Monoclinic Nb4Pd3PtGe4 from first principles

Nb4Pd3PtGe4 was built from NbPtGe (Pnma) by replacing 75% of the Pt by Pd in an ordered pattern.

How was it computed?
The DFT code relaxed the cell in r2SCAN, with the DFT code's soft PAW datasets, plane waves to 500 eV, Gaussian smearing of 0.1 eV. A copy was also relaxed with the hybrid HSEsol and PBEsol.

Computing times, on virtual CPUs of a shared AMD EPYC server
Method | k-points | One run
r2SCAN | 5×8×4 | 3.2 min on 1 CPU
PBEsol | 5×8×4 | 2 min on 1 CPU
r2SCAN+SOC | 5×8×4 | 2.4 min on 4 CPUs
HSEsol | 5×8×4 | 2 min on 8 CPUs
One run is the wall time to compute the 12-atom cell from scratch, at fixed geometry with those k-points, plus any analysis of its bands, orbitals and charges, which differs between methods.

HSEsol tends to make a metal's bands too wide and its moments too large, so a GGA is often nearer to measurement. HSEsol is HSE06's screened hybrid on PBEsol in place of PBE. The density of states is a broadened average over interpolated bands, and can be 20% or more from the value at the Fermi level itself.

Where are the atoms?
The crystal is monoclinic (Pm). Its primitive cell in POSCAR format:
Nb4Pd3PtGe4
1.0
6.5459 0 -0.0209
0 3.832 0
-0.0248 0 7.6049
Ge Nb Pd Pt
4 4 3 1
Direct
0.7671 0.25 0.3673
0.2317 0.75 0.635
0.7322 0.75 0.8684
0.2679 0.25 0.1288
0.5304 0.25 0.6594
0.4686 0.75 0.3404
0.9739 0.75 0.1647
0.0254 0.25 0.8363
0.6497 0.25 0.0628
0.3512 0.75 0.9382
0.8504 0.75 0.5614
0.1516 0.25 0.4373

What does the calculation predict?
Property | Method and value
Formation energy (eV/atom) | r2SCAN gives −0.543, PBEsol gives −0.578
Volume per atom (Å³) | r2SCAN gives 15.90, HSEsol gives 15.40, PBEsol gives 15.59
Bulk modulus (GPa) | r2SCAN gives 193, PBEsol gives 203
Density of states within 0.4 eV of E_F (states/eV per atom) | r2SCAN gives 0.54, HSEsol gives 0.41, PBEsol gives 0.61

It has no band gap in r2SCAN, and the states at the Fermi level are mainly Nb d. It has none in HSEsol either.

What is known of its stability?
At 0 K, PBEsol finds no imaginary vibration at the zone centre. Its r2SCAN energy of mixing from NbPtGe and NbPdGe in the Pnma structure is −3 meV/atom.